Relaxed structures: ZrMoN2

One point defect at a time was put into ZrMoN2: Mo vacancy; O interstitial; H interstitial. The perfect cell has 32 atoms. Its lattice was held, and the atoms relaxed.

A neutral Mo vacancy in ZrMoN2 (P-6m2), 32-atom cell, relaxed in r2SCAN (VASP):
{"group": "P-6m2", "cell": {"a": 7.283, "c": 8.946}, "sites": [["Mo", "1a", 0, 0, 0], ["Mo", "3j", 0.5056, 0.0111, 0], ["Mo", "3k", 0.5032, 0.0065, 0.5], ["N", "1e", "2/3", "1/3", 0], ["N", "1f", "2/3", "1/3", 0.5], ["N", "2g", 0, 0, 0.2525], ["N", "3j", 0.1688, 0.3376, 0], ["N", "3k", 0.1975, 0.395, 0.5], ["N", "6n", 0.0039, 0.502, 0.2508], ["Zr", "2i", "2/3", "1/3", 0.2514], ["Zr", "6n", 0.1635, 0.3269, 0.2511]]}

A neutral Mo vacancy in ZrMoN2 (P-6m2), 32-atom cell, relaxed in PBEsol (VASP):
{"group": "P-6m2", "cell": {"a": 7.247, "c": 8.839}, "sites": [["Mo", "1a", 0, 0, 0], ["Mo", "3j", 0.502, 0.004, 0], ["Mo", "3k", 0.5042, 0.0085, 0.5], ["N", "1e", "2/3", "1/3", 0], ["N", "1f", "2/3", "1/3", 0.5], ["N", "2g", 0, 0, 0.2509], ["N", "3j", 0.1659, 0.3318, 0], ["N", "3k", 0.1984, 0.3967, 0.5], ["N", "6n", 0.0033, 0.5017, 0.2507], ["Zr", "2i", "2/3", "1/3", 0.2498], ["Zr", "6n", 0.1637, 0.3274, 0.2531]]}

A neutral O interstitial in ZrMoN2 (P-6m2), 32-atom cell, relaxed in r2SCAN (VASP):
33
Lattice="-3.6415 -6.3072 0 7.283 0 0 0 0 8.9462" pbc="T T T"
O 5.609 -1.136 1.677
N 0.102 -4.165 1.84
N 1.837 -1.159 1.84
Zr -1.643 -5.359 2.016
Zr 1.834 -5.32 1.983
N 3.748 -4.266 2.018
Zr 0.078 -2.147 2.032
Zr 3.703 -2.082 1.983
N 3.789 -0.085 3.193
Mo 0.192 -4.314 4.063
N -0.216 -1.978 4.135
Mo 2.011 -1.163 4.063
N -1.876 -5.224 4.219
Mo 3.661 -4.216 4.2
N 2.042 -5.234 4.292
N 3.734 -2.305 4.292
Mo 5.253 -0.931 4.369
N 0.056 -4.199 6.312
Zr 0.003 -2.104 6.33
N 1.844 -1.102 6.312
Zr -1.734 -5.306 6.422
N 3.757 -4.271 6.449
N 5.41 -1.021 6.361
Zr 1.895 -5.21 6.589
Zr 3.639 -2.19 6.589
Mo 0.006 -4.143 8.549
Mo 1.77 -1.087 8.549
Mo 5.591 -1.126 8.471
N 0.059 -2.137 8.616
N -1.676 -5.34 8.698
Mo 3.774 -4.281 8.695
N 1.792 -5.321 8.757
N 3.683 -2.045 8.757

A neutral O interstitial in ZrMoN2 (P-6m2), 32-atom cell, relaxed in PBEsol (VASP):
33
Lattice="-3.6233 -6.2758 0 7.2467 0 0 0 0 8.8389" pbc="T T T"
O 5.551 -1.113 1.648
N 0.112 -4.139 1.85
N 1.829 -1.165 1.85
Zr -1.636 -5.331 1.975
Zr 1.833 -5.295 1.963
N 3.722 -4.241 1.983
Zr 0.055 -2.123 1.96
Zr 3.69 -2.077 1.963
N 3.757 -0.077 3.163
Mo 0.157 -4.29 4.041
Mo 1.982 -1.128 4.041
Mo 3.657 -4.203 4.148
N -0.142 -2.01 4.083
N -1.841 -5.213 4.172
N 1.999 -5.204 4.222
N 3.695 -2.267 4.222
Mo 5.264 -0.948 4.298
N 0.049 -4.179 6.265
Zr 0.009 -2.097 6.255
N 1.832 -1.09 6.265
N 5.4 -1.026 6.285
Zr -1.73 -5.277 6.353
N 3.729 -4.245 6.39
Zr 1.877 -5.19 6.458
Zr 3.622 -2.168 6.458
Mo 5.528 -1.1 8.369
Mo 0.025 -4.149 8.478
N 0.048 -2.12 8.509
Mo 1.794 -1.085 8.478
N -1.691 -5.299 8.594
N 1.822 -5.278 8.626
Mo 3.741 -4.252 8.61
N 3.67 -2.077 8.626

A neutral H interstitial in ZrMoN2 (P-6m2), 32-atom cell, relaxed in r2SCAN (VASP):
{"group": "P-6m2", "cell": {"a": 7.283, "c": 8.946}, "sites": [["H", "1a", 0, 0, 0], ["Mo", "2i", "2/3", "1/3", 0.2468], ["Mo", "6n", 0.1725, 0.3451, 0.2522], ["N", "1e", "2/3", "1/3", 0], ["N", "1f", "2/3", "1/3", 0.5], ["N", "2h", "1/3", "2/3", 0.2506], ["N", "3j", 0.1727, 0.3455, 0], ["N", "3k", 0.165, 0.33, 0.5], ["N", "6n", 0.3269, 0.1634, 0.2496], ["Zr", "1c", "1/3", "2/3", 0], ["Zr", "1d", "1/3", "2/3", 0.5], ["Zr", "3j", 0.3203, 0.1601, 0], ["Zr", "3k", 0.3361, 0.168, 0.5]]}

A neutral H interstitial in ZrMoN2 (P-6m2), 32-atom cell, relaxed in PBEsol (VASP):
{"group": "P-6m2", "cell": {"a": 7.247, "c": 8.839}, "sites": [["H", "1a", 0, 0, 0], ["Mo", "2i", "2/3", "1/3", 0.2464], ["Mo", "6n", 0.1705, 0.341, 0.2516], ["N", "1e", "2/3", "1/3", 0], ["N", "1f", "2/3", "1/3", 0.5], ["N", "2h", "1/3", "2/3", 0.2505], ["N", "3j", 0.1723, 0.3446, 0], ["N", "3k", 0.1658, 0.3316, 0.5], ["N", "6n", 0.3302, 0.1651, 0.2497], ["Zr", "1c", "1/3", "2/3", 0], ["Zr", "1d", "1/3", "2/3", 0.5], ["Zr", "3j", 0.3204, 0.1602, 0], ["Zr", "3k", 0.3349, 0.1674, 0.5]]}
